Relaxed structures: Hf2ZrTiN4

One point defect at a time was put into Hf2ZrTiN4: N vacancy (site 1 of 4); Hf vacancy (site 1 of 2). The perfect cell has 32 atoms. Its lattice was held, and the atoms relaxed.

A neutral N vacancy (site 1 of 4) in Hf2ZrTiN4 (Pmm2), 32-atom cell, relaxed in PBE (Quantum ESPRESSO):
{"group": "Fmm2", "cell": {"a": 8.992, "b": 12.746, "c": 12.715}, "sites": [["Hf", "8b", 0.25, 0.25, 0.2519], ["Hf", "8c", 0, 0.1248, 0.1223], ["Hf", "8c", 0, 0.1267, 0.6204], ["Hf", "8d", 0.2473, 0, 0.2509], ["N", "4a", 0, 0, 0.0036], ["N", "4a", 0, 0, 0.2474], ["N", "4a", 0, 0, 0.5036], ["N", "8c", 0, 0.2486, 0.2471], ["N", "8c", 0, 0.2496, 0.503], ["N", "16e", 0.2491, 0.126, 0.3769], ["N", "16e", 0.2497, 0.1258, 0.1232], ["Ti", "8b", 0.25, 0.25, 0.499], ["Ti", "8d", 0.2443, 0, 0.9962], ["Zr", "8c", 0, 0.1243, 0.3785], ["Zr", "8c", 0, 0.1268, 0.8798]]}

A neutral Hf vacancy (site 1 of 2) in Hf2ZrTiN4 (Pmm2), 32-atom cell, relaxed in PBE (Quantum ESPRESSO):
{"group": "Fmm2", "cell": {"a": 8.992, "b": 12.746, "c": 12.715}, "sites": [["Hf", "4a", 0, 0, 0.5016], ["Hf", "8c", 0, 0.2451, 0.0012], ["Hf", "16e", 0.2443, 0.1228, 0.8734], ["N", "8b", 0.25, 0.25, 0.2532], ["N", "8b", 0.25, 0.25, 0.4972], ["N", "8c", 0, 0.1251, 0.3746], ["N", "8c", 0, 0.1253, 0.6252], ["N", "8c", 0, 0.129, 0.132], ["N", "8c", 0, 0.1306, 0.8683], ["N", "8d", 0.2417, 0, 0.4966], ["N", "8d", 0.2495, 0, 0.2529], ["Ti", "4a", 0, 0, 0.2432], ["Ti", "4a", 0, 0, 0.7505], ["Ti", "8c", 0, 0.2485, 0.7484], ["Zr", "16e", 0.245, 0.1233, 0.1276]]}
